Computed properties of Sc4FeIr (P4/mmm)

This crystal was modelled from Sc4RuCo (P4/mmm) by replacing Ru by Fe, then replacing Co by Ir.

How was it computed?
PBEsol: plane-wave DFT (VASP), gave the structure
PET-OMat-S: machine-learned potential, relaxed for itself
r2SCAN: meta-GGA DFT (VASP), at the PBEsol geometry
BEEF-vdW: plane-wave DFT (VASP), relaxed for itself

Computing times, on virtual CPUs of a shared Intel Xeon server
Method | k-points | One run
PBEsol (VASP) | 11×11×3 | not given
BEEF-vdW (VASP) | 11×11×3 | not given
r2SCAN (VASP) | 11×11×3 | not given
PET-OMat-S | n/a | under 1 s on 1 CPU
PBEsol+DMFT (w2dynamics) | 14×14×4 | 6.8 min on 8 CPUs
One run is the wall time to compute the 6-atom cell from scratch, at fixed geometry with those k-points, plus any analysis of its bands, orbitals and charges, which differs between methods. DMFT's k-points and times are for primitive cells, which can have fewer atoms, and one run covers its bands and all the iterations of its loop.

The properties listed below are for a state with no moment on Fe. Optical values are for the mean permittivity over polarisations, from direct transitions, broadened by 0.1 eV or more, and lack excitons, local fields and phonons. They have a k-mesh of their own (18×18×6), which can leave them a few per cent off. Free electrons have Gaussian fillings of 0.2 eV here, and an assumed damping of 0.1 eV. In tests on known metals, the reflectance of orange or red light was typically 5 points off, but up to 30 in coloured ones such as copper and gold. In tests on known crystals, the index and extinction at 193 nm were typically 0.1 off, and at times 0.6. BEEF-vdW is a GGA with nonlocal correlation for dispersion forces, fitted with surface chemistry in mind. The density of states is a broadened average over interpolated bands, and can be 20% or more from the value at the Fermi level itself.

Where are the atoms?
The crystal is tetragonal (P4/mmm). Its primitive cell in extended XYZ format, in Å:
6
Lattice="-3.0834 0 0 0 -3.0834 0 0 0 11.9531" pbc="T T T"
Sc 0 0 4.499
Sc 0 0 7.454
Sc -1.542 -1.542 1.661
Sc -1.542 -1.542 10.292
Ir 0 0 0
Fe -1.542 -1.542 5.977

What is known of its stability?
At 0 K, PET-OMat-S finds no imaginary vibration in a supercell of 24 atoms.

What does the calculation predict?
Property | PBEsol | PET-OMat-S | r2SCAN | BEEF-vdW
Formation energy (eV/atom) | −0.402 | −0.400 | n/a | −0.393
Volume per atom (Å³) | 18.94 | 19.57 | n/a | 19.61
Reflectance at 589 nm (%) | 48.5 | n/a | 48.7 | 45.7
Refractive index at 589 nm | 2.84 | n/a | 2.79 | 2.86
Extinction coefficient at 193 nm | 2.18 | n/a | 2.29 | 1.95
Bulk modulus (GPa) | n/a | 72 | n/a | n/a
Density of states at E_F (states/eV per atom) | 0.68 | n/a | 0.56 | 0.74

It has no band gap in PBEsol. Dynamical mean-field theory (PBEsol+DMFT in w2dynamics; U = 6.6 eV and J = 0.82 eV on Fe d) describes the paramagnet at 600 K. Such results depend on U and J. The paramagnet is a Fermi liquid. It has a mass enhancement of 1.0 and no large unscreened d moment.